Relaxed structures: SrCaDySbO6

In SrCaDySbO6, every Ca atom was replaced by Zn, Cd or Ba. Each began in the structure of SrCaDySbO6, and the atoms and the lattice relaxed within its symmetry.

SrCaDySbO6 (F-43m), spin-polarized, unstable to distortion according to a learned potential, relaxed in PBE (VASP):
{"group": "F-43m", "cell": {"a": 8.367}, "sites": [["Ca", "4d", 0.25, 0.25, 0.75], ["Dy", "4a", 0, 0, 0], ["O", "24f", 0, 0, 0.2622], ["Sb", "4b", 0, 0, 0.5], ["Sr", "4c", 0.25, 0.25, 0.25]]}

SrBaDySbO6 (F-43m), spin-polarized, unstable to distortion according to a learned potential, relaxed in PBE (VASP):
{"group": "F-43m", "cell": {"a": 8.465}, "sites": [["Ba", "4d", 0.25, 0.25, 0.75], ["Dy", "4a", 0, 0, 0], ["O", "24f", 0, 0, 0.2627], ["Sb", "4b", 0, 0, 0.5], ["Sr", "4c", 0.25, 0.25, 0.25]]}
